Ir6Cu3MgZn2 (Cmm2)

Ir6Cu3MgZn2 was modelled from Ir2CuZn (P4mm) by replacing 33.3% of the Zn by Mg in an ordered pattern.

Method
We optimised the atoms and lattice with plane-wave r2SCAN in our DFT code, keeping the symmetry. For comparison we relaxed it with the hybrid HSE06 (our DFT code) and PBEsol (our DFT code).

Computing times, on virtual CPUs of a shared AMD EPYC server
Method | k-points | One run
r2SCAN (our DFT code) | 8×8×4 | 3.9 min on 1 CPU
r2SCAN (VASP) | 8×8×4 | not given
PBEsol (our DFT code) | 8×8×4 | 2.2 min on 1 CPU
r2SCAN+rVV10+SOC (our DFT code) | 8×8×4 | 4 min on 4 CPUs
HSE06 (our DFT code) | 8×8×4 | 2.3 min on 8 CPUs
One run is the wall time to compute the 12-atom cell from scratch, at fixed geometry with those k-points, plus any analysis of its bands, orbitals and charges, which differs between methods.

HSE06 tends to make a metal's bands too wide and its moments too large, so a GGA is often nearer to measurement. The density of states is a broadened average over interpolated bands, and can be 20% or more from the value at the Fermi level itself.

Structure
The crystal is orthorhombic (Cmm2). Its primitive cell in POSCAR format:
Ir6Cu3MgZn2
1.0
2.7266 0 -2.7266
-5.4478 0 -2.7212
0 7.3925 0
Cu Mg Zn Ir
3 1 2 6
Direct
0 0 0.4949
0.3298 0.6596 0.4974
0.6702 0.3404 0.4974
0.5 0 0.7397
0.8298 0.6595 0.7448
0.1702 0.3405 0.7448
0 0 0.0022
0.3336 0.6672 0.0043
0.6664 0.3328 0.0043
0.5 0 0.2519
0.834 0.6679 0.2489
0.166 0.3321 0.2489

Stability
At 0 K, r2SCAN finds no imaginary vibration at the zone centre. Its r2SCAN energy of mixing from Ir2CuZn and Ir2CuMg in the P4mm structure is −7 meV/atom.

Properties
Formation energy (eV/atom): r2SCAN gives −0.051, HSE06 gives −0.068, PBEsol gives −0.029
Volume per atom (Å³): r2SCAN gives 13.72, HSE06 gives 13.84, PBEsol gives 13.56
Bulk modulus (GPa): PBEsol gives 199
Density of states within 0.4 eV of E_F (states/eV per atom): r2SCAN gives 0.69, HSE06 gives 0.51, PBEsol gives 0.72
Shear modulus (GPa): PBEsol gives 98
Debye temperature from elasticity (K): PBEsol gives 353

It has no band gap in r2SCAN, and the states at the Fermi level are mainly Ir d. It has none in HSE06 either.